TiIrCu (I4mm)

TiIrCu was built from TiNiCu (I4mm) by replacing Ni by Ir.

How was it computed?
We optimised the atoms and lattice with plane-wave r2SCAN in our DFT code, keeping the symmetry. For comparison we relaxed it with PBEsol (our DFT code) and the machine-learned potential MACE-MPA-0.

Computing times, on virtual CPUs of a shared AMD EPYC server
Method | k-points | One run
r2SCAN (our DFT code) | 12×12×12 | 50 s on 1 CPU
r2SCAN (VASP) | 12×12×12 | not given
PBEsol (our DFT code) | 12×12×12 | 26 s on 1 CPU
r2SCAN-L (VASP) | 12×12×12 | not given
r2SCAN+rVV10 (our DFT code) | 12×12×12 | 19 s on 1 CPU
HSE06 (our DFT code) | 11×11×11 | 30 s on 6 CPUs
MACE-MPA-0 | n/a | under 1 s on 1 CPU
One run is the wall time to compute the 3-atom cell from scratch, at fixed geometry with those k-points, plus any analysis of its bands, orbitals and charges, which differs between methods.

A machine-learned potential finds that this structure, once disturbed, distorts and gains at least 14 meV per atom.

Where are the atoms?
The crystal is tetragonal, I4mm (No. 107), with a = 3.174 Å, c = 8.282 Å. Its sites are Ti 2a (0, 0, 0.997); Ir 2a (0, 0, 0.656); Cu 2a (0, 0, 0.329).

What does the calculation predict?
Property | r2SCAN | PBEsol | MACE-MPA-0
Formation energy (eV/atom) | −0.549 | −0.482 | −0.489
Volume per atom (Å³) | 13.90 | 13.69 | 14.18
Highest TO phonon at Γ (cm⁻¹) | n/a | 264 | 232

It has no band gap in r2SCAN. It has none in HSE06 either.

What is known of its stability?
At 0 K, PBEsol finds it unstable against strain.